Relaxed structures: FeNi2

Films of FeNi2 with (10-10) faces were cut to different thicknesses. Each has the bulk's composition, and bare surfaces. The in-plane lattice was held at the bulk's, and all atoms relaxed.

The (10-10) surface of FeNi2 (P-62m), 5.9 Å film, spin-polarized, relaxed in PBEsol:
9
Lattice="2.4355 0 0 0 6.77 0 0 0 17.1813" pbc="T T F"
Ni 0 2.196 6.585
Fe 1.218 0.004 6.654
Ni 1.218 4.382 6.767
Ni 1.218 1.304 8.591
Fe 0 3.417 8.591
Ni 0 5.81 8.591
Ni 1.218 4.382 10.414
Fe 1.218 0.004 10.527
Ni 0 2.196 10.597

The (10-10) surface of FeNi2 (P-62m), 11.7 Å film, spin-polarized, relaxed in PBEsol:
18
Lattice="2.4355 0 0 0 6.77 0 0 0 23.0427" pbc="T T F"
Fe 1.218 0.011 6.642
Ni 0 2.196 6.584
Ni 1.218 4.376 6.779
Ni 1.218 1.3 8.588
Fe 0 3.398 8.602
Ni 0 5.803 8.559
Ni 1.218 4.434 10.401
Fe 1.218 6.767 10.54
Ni 0 2.181 10.679
Ni 0 5.566 12.364
Fe 1.218 3.382 12.503
Ni 1.218 1.049 12.642
Fe 0 0.013 14.441
Ni 0 2.418 14.484
Ni 1.218 4.685 14.455
Ni 1.218 0.991 16.264
Fe 1.218 3.396 16.4
Ni 0 5.581 16.459

The (10-10) surface of FeNi2 (P-62m), 17.6 Å film, spin-polarized, relaxed in PBEsol:
27
Lattice="2.4355 0 0 0 6.77 0 0 0 28.9041" pbc="T T F"
Fe 1.218 0.01 6.642
Ni 0 2.195 6.585
Ni 1.218 4.375 6.778
Ni 1.218 1.299 8.588
Fe 0 3.397 8.6
Ni 0 5.802 8.558
Ni 1.218 4.434 10.398
Fe 1.218 6.767 10.541
Ni 0 2.179 10.679
Ni 0 5.566 12.362
Fe 1.218 3.386 12.499
Ni 1.218 1.042 12.645
Fe 0 0.002 14.452
Ni 0 2.416 14.452
Ni 1.218 4.687 14.452
Ni 1.218 1.042 16.259
Fe 1.218 3.386 16.405
Ni 0 5.566 16.542
Ni 0 2.179 18.225
Fe 1.218 6.767 18.363
Ni 1.218 4.434 18.506
Ni 1.218 1.299 20.316
Fe 0 3.397 20.304
Ni 0 5.802 20.346
Ni 1.218 4.375 22.126
Fe 1.218 0.01 22.262
Ni 0 2.195 22.32
